Relaxed structures: LiBa2CuAs2

In LiBa2CuAs2, every Cu atom was replaced by Ag or Au. Each began in the structure of LiBa2CuAs2, and the atoms and the lattice relaxed within its symmetry.

LiBa2CuAs2 (P-6m2), relaxed in PBEsol (VASP):
{"group": "P-6m2", "cell": {"a": 4.42, "c": 8.904}, "sites": [["As", "1b", 0, 0, 0.5], ["As", "1e", "2/3", "1/3", 0], ["Ba", "2h", "1/3", "2/3", 0.2514], ["Cu", "1f", "2/3", "1/3", 0.5], ["Li", "1a", 0, 0, 0]]}

LiBa2CuAs2 (P-6m2), relaxed in r2SCAN (GPAW):
{"group": "P-6m2", "cell": {"a": 4.478, "c": 9.086}, "sites": [["As", "1b", 0, 0, 0.5], ["As", "1e", "2/3", "1/3", 0], ["Ba", "2h", "1/3", "2/3", 0.2509], ["Cu", "1f", "2/3", "1/3", 0.5], ["Li", "1a", 0, 0, 0]]}

LiBa2CuAs2 (P-6m2), relaxed in PBEsol0 (VASP):
{"group": "P-6m2", "cell": {"a": 4.43, "c": 8.913}, "sites": [["As", "1b", 0, 0, 0.5], ["As", "1e", "2/3", "1/3", 0], ["Ba", "2h", "1/3", "2/3", 0.251], ["Cu", "1f", "2/3", "1/3", 0.5], ["Li", "1a", 0, 0, 0]]}

LiBa2AgAs2 (P-6m2), relaxed in PBEsol (VASP):
{"group": "P-6m2", "cell": {"a": 4.575, "c": 8.77}, "sites": [["Ag", "1f", "2/3", "1/3", 0.5], ["As", "1b", 0, 0, 0.5], ["As", "1e", "2/3", "1/3", 0], ["Ba", "2h", "1/3", "2/3", 0.2492], ["Li", "1a", 0, 0, 0]]}

LiBa2AgAs2 (P-6m2), relaxed in N12 (VASP):
{"group": "P-6m2", "cell": {"a": 4.598, "c": 8.744}, "sites": [["Ag", "1f", "2/3", "1/3", 0.5], ["As", "1b", 0, 0, 0.5], ["As", "1e", "2/3", "1/3", 0], ["Ba", "2h", "1/3", "2/3", 0.2498], ["Li", "1a", 0, 0, 0]]}

LiBa2AgAs2 (P-6m2), relaxed in PBEsol0 (VASP):
{"group": "P-6m2", "cell": {"a": 4.571, "c": 8.788}, "sites": [["Ag", "1f", "2/3", "1/3", 0.5], ["As", "1b", 0, 0, 0.5], ["As", "1e", "2/3", "1/3", 0], ["Ba", "2h", "1/3", "2/3", 0.2489], ["Li", "1a", 0, 0, 0]]}

LiBa2AuAs2 (P-6m2), relaxed in N12 (VASP):
{"group": "P-6m2", "cell": {"a": 4.563, "c": 8.838}, "sites": [["As", "1b", 0, 0, 0.5], ["As", "1e", "2/3", "1/3", 0], ["Au", "1f", "2/3", "1/3", 0.5], ["Ba", "2h", "1/3", "2/3", 0.2496], ["Li", "1a", 0, 0, 0]]}

LiBa2AuAs2 (P-6m2), relaxed in r2SCAN (GPAW):
{"group": "P-6m2", "cell": {"a": 4.604, "c": 9.033}, "sites": [["As", "1b", 0, 0, 0.5], ["As", "1e", "2/3", "1/3", 0], ["Au", "1f", "2/3", "1/3", 0.5], ["Ba", "2h", "1/3", "2/3", 0.2491], ["Li", "1a", 0, 0, 0]]}
